Relaxed structures: CoFe

Films of CoFe with (010) faces were cut to different thicknesses. Each has the bulk's composition, and bare surfaces. Indices refer to the conventional cell of the ordered crystal (Imma). On the cubic axes of the simpler crystal in which Fe and Co aren't told apart, (010) is of the type {110}. The in-plane lattice was held at the bulk's, and all atoms relaxed.

The (010) surface of CoFe (Imma), 4.0 Å film, spin-polarized, relaxed in PBEsol:
8
Lattice="7.9416 0 0 0 2.7858 0 0 0 14.9776" pbc="T T F"
Fe 4.919 0 6.459
Fe 6.994 1.393 6.459
Co 1.018 0 6.655
Co 2.953 1.393 6.655
Co 6.924 0 8.322
Co 4.989 1.393 8.322
Fe 3.023 0 8.519
Fe 0.948 1.393 8.519

The (010) surface of CoFe (Imma), 5.9 Å film, spin-polarized, relaxed in PBEsol:
12
Lattice="7.9416 0 0 0 2.7858 0 0 0 16.9552" pbc="T T F"
Fe 4.946 0 6.501
Fe 6.967 1.393 6.501
Co 0.994 0 6.576
Co 2.977 1.393 6.576
Fe 2.998 0 8.478
Co 6.946 0 8.478
Fe 0.973 1.393 8.478
Co 4.966 1.393 8.478
Co 0.994 0 10.379
Co 2.977 1.393 10.379
Fe 4.946 0 10.454
Fe 6.967 1.393 10.454

The (010) surface of CoFe (Imma), 7.9 Å film, spin-polarized, relaxed in PBEsol:
16
Lattice="7.9416 0 0 0 2.7858 0 0 0 18.9329" pbc="T T F"
Fe 4.942 0 6.482
Fe 6.97 1.393 6.482
Co 1 0 6.601
Co 2.971 1.393 6.601
Co 6.954 0 8.44
Co 4.958 1.393 8.44
Fe 2.987 0 8.495
Fe 0.984 1.393 8.495
Fe 4.955 0 10.438
Fe 6.957 1.393 10.438
Co 0.987 0 10.493
Co 2.984 1.393 10.493
Co 6.942 0 12.332
Co 4.97 1.393 12.332
Fe 3 0 12.451
Fe 0.971 1.393 12.451
